Relaxed structures: Ba2Nb2O7

Films of Ba2Nb2O7 with (110) faces were cut to different thicknesses. Each has the bulk's composition, and bare surfaces. Indices refer to the conventional cell of the ordered crystal (C2/m). The in-plane lattice was held at the bulk's, and all atoms relaxed.

Ba2Nb2O7 (C2/m), relaxed in HSE06:
{"group": "C2/m", "cell": {"a": 7.969, "b": 10.543, "c": 5.474, "beta": 101.83}, "sites": [["Ba", "4g", 0, 0.3051, 0], ["Nb", "4i", 0.2218, 0, 0.4125], ["O", "2c", 0, 0, 0.5], ["O", "4i", 0.1175, 0.5, 0.2991], ["O", "8j", 0.2381, 0.1417, 0.2291]]}

Ba2Nb2O7 (C2/m), relaxed in r2SCAN+rVV10:
{"group": "C2/m", "cell": {"a": 8.011, "b": 10.309, "c": 5.426, "beta": 100.73}, "sites": [["Ba", "4g", 0, 0.2986, 0], ["Nb", "4i", 0.2262, 0, 0.4219], ["O", "2c", 0, 0, 0.5], ["O", "4i", 0.1153, 0.5, 0.2886], ["O", "8j", 0.245, 0.1455, 0.2367]]}

The (110) surface of Ba2Nb2O7 (C2/m), 6.2 Å film, relaxed in HSE06:
11
Lattice="5.4739 -0.0046 0 -0.8117 6.5585 0 0 0 17.8338" pbc="T T F"
O 1.748 1.622 6.57
O 3.567 4.03 6.627
Ba -0.025 5.786 7.025
Nb 2.54 2.887 7.576
O 1.287 3.99 8.393
O 3.541 1.94 8.917
O -0.49 6.452 9.441
Nb 4.543 0.992 10.258
Ba 0.822 4.657 10.809
O 2.704 6.408 11.207
O -0.139 2.261 11.264

The (110) surface of Ba2Nb2O7 (C2/m), 6.2 Å film, relaxed in PBEsol:
11
Lattice="5.4536 -0.0001 0 -0.8032 6.4976 0 0 0 17.8338" pbc="T T F"
O 1.721 1.601 6.557
O 3.514 4.046 6.636
Ba -0.02 5.725 7.028
Nb 2.507 2.866 7.587
O 1.226 3.942 8.414
O 3.53 1.925 8.917
O -0.423 6.405 9.42
Nb 4.553 0.983 10.247
Ba 0.823 4.623 10.806
O 2.743 6.301 11.198
O -0.115 2.248 11.276

The (110) surface of Ba2Nb2O7 (C2/m), 6.2 Å film, relaxed in r2SCAN:
11
Lattice="5.4542 0.0041 0 -0.7983 6.5515 0 0 0 17.8338" pbc="T T F"
O 1.729 1.632 6.538
O 3.452 4.125 6.667
Ba 0.015 5.762 6.991
Nb 2.487 2.889 7.598
O 1.179 3.916 8.44
O 3.532 1.944 8.917
O -0.368 6.519 9.393
Nb 4.577 0.998 10.236
Ba 0.796 4.673 10.843
O 2.814 6.314 11.167
O -0.12 2.251 11.295

The (110) surface of Ba2Nb2O7 (C2/m), 6.2 Å film, relaxed in r2SCAN+rVV10:
11
Lattice="5.4269 0.0238 0 -0.7707 6.4767 0 0 0 17.8338" pbc="T T F"
O 1.718 1.607 6.521
O 3.332 4.165 6.716
Ba 0.033 5.673 6.976
Nb 2.434 2.854 7.619
O 1.084 3.803 8.477
O 3.521 1.935 8.917
O 0.531 0.043 9.357
Nb 4.609 1.016 10.215
Ba 0.811 4.65 10.858
O 2.939 6.182 11.117
O -0.103 2.24 11.313

The (110) surface of Ba2Nb2O7 (C2/m), 12.4 Å film, relaxed in HSE06:
22
Lattice="5.4739 -0.0046 0 -0.8117 6.5585 0 0 0 24.0397" pbc="T T F"
O 3.561 4.019 6.477
O 1.883 1.529 6.687
Ba -0.12 5.805 6.999
Nb 2.582 2.952 7.546
O 1.261 4.036 8.242
O 3.653 2.272 9.016
O 4.556 6.309 9.395
Nb 4.383 1.027 10.267
Ba 0.716 4.549 10.792
O 3.034 0.232 11.19
O -0.044 2.02 11.375
O 2.457 3.806 12.665
O -0.621 5.594 12.85
Ba 1.697 1.276 13.247
Nb 3.504 4.794 13.772
O 2.519 6.071 14.645
O 4.234 3.549 15.024
O 1.152 1.79 15.798
Nb -0.169 2.874 16.494
Ba 2.534 0.021 17.041
O 0.531 4.297 17.353
O 4.326 1.802 17.563

The (110) surface of Ba2Nb2O7 (C2/m), 12.4 Å film, relaxed in PBEsol:
22
Lattice="5.4536 -0.0001 0 -0.8032 6.4976 0 0 0 24.0397" pbc="T T F"
O 3.539 3.992 6.504
O 1.869 1.488 6.706
Ba -0.134 5.744 7.035
Nb 2.562 2.915 7.583
O 1.218 3.993 8.268
O 3.633 2.249 9.062
O 4.564 6.234 9.418
Nb 4.371 1.004 10.312
Ba 0.71 4.499 10.794
O 3.021 0.191 11.242
O -0.037 2.015 11.418
O 2.446 3.759 12.622
O -0.612 5.584 12.798
Ba 1.7 1.275 13.246
Nb 3.491 4.77 13.728
O 2.495 6.038 14.622
O 4.23 3.525 14.977
O 1.191 1.781 15.772
Nb -0.153 2.859 16.457
Ba 2.544 0.03 17.005
O 0.54 4.286 17.334
O 4.324 1.782 17.536

The (110) surface of Ba2Nb2O7 (C2/m), 12.4 Å film, relaxed in r2SCAN:
22
Lattice="5.4542 0.0041 0 -0.7983 6.5515 0 0 0 24.0397" pbc="T T F"
O 3.525 4.068 6.465
O 1.948 1.509 6.69
Ba -0.109 5.822 6.973
Nb 2.584 2.971 7.555
O 1.203 4.009 8.224
O 3.661 2.364 9.063
O 4.556 6.34 9.375
Nb 4.364 1.053 10.282
Ba 0.687 4.539 10.773
O 3.004 0.227 11.181
O -0.046 2.013 11.429
O 2.46 3.811 12.61
O -0.59 5.597 12.858
Ba 1.727 1.285 13.267
Nb 3.504 4.775 13.758
O 2.514 6.04 14.665
O 4.207 3.465 14.977
O 1.211 1.816 15.815
Nb -0.17 2.854 16.484
Ba 2.523 0.003 17.067
O 0.466 4.316 17.349
O 4.343 1.76 17.575

The (110) surface of Ba2Nb2O7 (C2/m), 12.4 Å film, relaxed in r2SCAN+rVV10:
22
Lattice="5.4269 0.0238 0 -0.7707 6.4767 0 0 0 24.0397" pbc="T T F"
O 3.713 4.329 6.534
O 2.314 1.684 6.797
Ba 0.13 6.026 7.024
Nb 2.824 3.206 7.64
O 1.349 4.142 8.245
O 3.881 2.683 9.198
O 4.599 6.433 9.379
Nb 4.351 1.173 10.315
Ba 0.598 4.501 10.754
O 2.917 0.317 11.054
O -0.087 1.965 11.607
O 2.51 3.804 12.432
O -0.494 5.452 12.986
Ba 1.824 1.268 13.286
Nb 3.499 4.62 13.725
O 2.48 5.837 14.66
O 3.969 3.11 14.841
O 1.073 1.627 15.795
Nb 5.026 2.587 16.4
Ba 1.522 6.22 17.016
O 0.109 4.085 17.243
O 4.136 1.464 17.505

The (110) surface of Ba2Nb2O7 (C2/m), 18.6 Å film, relaxed in HSE06:
33
Lattice="5.4739 -0.0046 0 -0.8117 6.5585 0 0 0 30.2455" pbc="T T F"
O 3.541 4.038 6.442
O 1.845 1.558 6.645
Ba -0.144 5.828 6.972
Nb 2.558 2.971 7.508
O 1.249 4.062 8.214
O 3.63 2.278 8.969
O 4.556 6.343 9.373
Nb 4.383 1.065 10.239
Ba 0.756 4.601 10.764
O 3.034 0.281 11.171
O -0.048 2.094 11.319
O 2.486 3.833 12.719
O -0.644 5.695 12.734
Ba 1.646 1.334 13.213
Nb 3.519 4.93 13.736
O 2.482 6.198 14.522
O 4.346 3.881 15.123
O 0.736 1.569 15.724
Nb -0.301 2.838 16.509
Ba 1.572 6.434 17.032
O 3.862 2.073 17.512
O 0.732 3.935 17.526
O 3.266 5.673 18.926
O 0.995 0.928 19.075
Ba 2.462 3.166 19.481
Nb 5.121 0.139 20.007
O 4.136 1.42 20.873
O -0.412 5.49 21.276
O 1.969 3.705 22.031
Nb 0.659 4.797 22.738
Ba 3.362 1.939 23.274
O 1.373 6.21 23.6
O -0.323 3.729 23.804

The (110) surface of Ba2Nb2O7 (C2/m), 18.6 Å film, relaxed in PBEsol:
33
Lattice="5.4536 -0.0001 0 -0.8032 6.4976 0 0 0 30.2455" pbc="T T F"
O 3.549 3.997 6.501
O 1.846 1.514 6.696
Ba -0.142 5.763 7.042
Nb 2.56 2.928 7.576
O 1.234 4.024 8.271
O 3.627 2.238 9.046
O 4.579 6.253 9.434
Nb 4.387 1.032 10.318
Ba 0.769 4.547 10.799
O 3.033 0.238 11.26
O -0.027 2.086 11.391
O 2.482 3.792 12.712
O -0.621 5.678 12.717
Ba 1.656 1.335 13.243
Nb 3.518 4.903 13.729
O 2.474 6.171 14.53
O 4.333 3.849 15.123
O 0.739 1.528 15.715
Nb -0.306 2.796 16.517
Ba 1.556 6.364 17.002
O 3.833 2.021 17.528
O 0.73 3.907 17.533
O 3.239 5.613 18.855
O 0.982 0.963 18.986
Ba 2.443 3.151 19.447
Nb 5.082 0.169 19.928
O 4.087 1.446 20.812
O -0.415 5.461 21.2
O 1.978 3.675 21.974
Nb 0.652 4.771 22.669
Ba 3.354 1.936 23.203
O 1.366 6.185 23.55
O -0.336 3.701 23.745

The (110) surface of Ba2Nb2O7 (C2/m), 18.6 Å film, relaxed in r2SCAN:
33
Lattice="5.4542 0.0041 0 -0.7983 6.5515 0 0 0 30.2455" pbc="T T F"
O 3.511 4.073 6.41
O 1.882 1.545 6.626
Ba -0.151 5.847 6.937
Nb 2.552 2.988 7.497
O 1.199 4.055 8.182
O 3.626 2.347 8.991
O 4.557 6.367 9.356
Nb 4.37 1.098 10.246
Ba 0.763 4.611 10.738
O 3.016 0.297 11.176
O -0.039 2.115 11.344
O 2.496 3.856 12.686
O -0.606 5.722 12.716
Ba 1.657 1.37 13.227
Nb 3.532 4.951 13.72
O 2.49 6.225 14.515
O 4.336 3.885 15.123
O 0.728 1.541 15.731
Nb -0.314 2.815 16.525
Ba 1.562 6.396 17.019
O 3.825 2.044 17.53
O 0.723 3.91 17.56
O 3.257 5.651 18.901
O 1.001 0.918 19.07
Ba 2.455 3.155 19.508
Nb 5.101 0.121 20
O 4.116 1.403 20.89
O -0.407 5.419 21.254
O 2.019 3.711 22.063
Nb 0.667 4.778 22.749
Ba 3.37 1.919 23.309
O 1.337 6.221 23.619
O -0.293 3.693 23.835

The (110) surface of Ba2Nb2O7 (C2/m), 18.6 Å film, relaxed in r2SCAN+rVV10:
33
Lattice="5.4269 0.0238 0 -0.7707 6.4767 0 0 0 30.2455" pbc="T T F"
O 3.48 4.138 6.442
O 2.008 1.532 6.684
Ba -0.149 5.869 6.959
Nb 2.563 3.03 7.54
O 1.14 4.028 8.177
O 3.62 2.508 9.089
O 4.583 6.435 9.379
Nb 4.372 1.219 10.3
Ba 0.822 4.644 10.734
O 3.03 0.387 11.218
O -0.007 2.192 11.414
O 2.556 3.887 12.651
O -0.51 5.72 12.735
Ba 1.688 1.447 13.27
Nb 3.585 4.96 13.711
O 2.538 6.223 14.513
O 4.329 3.858 15.123
O 0.692 1.469 15.733
Nb 5.072 2.756 16.534
Ba 1.542 6.245 16.975
O 3.741 1.972 17.51
O 0.675 3.805 17.594
O 3.237 5.5 18.831
O 0.971 0.829 19.027
Ba 2.408 3.048 19.511
Nb 4.285 6.497 19.945
O 4.074 1.282 20.866
O -0.389 5.184 21.157
O 2.09 3.664 22.069
Nb 0.667 4.662 22.706
Ba 3.38 1.824 23.287
O 1.223 6.16 23.561
O -0.249 3.555 23.804
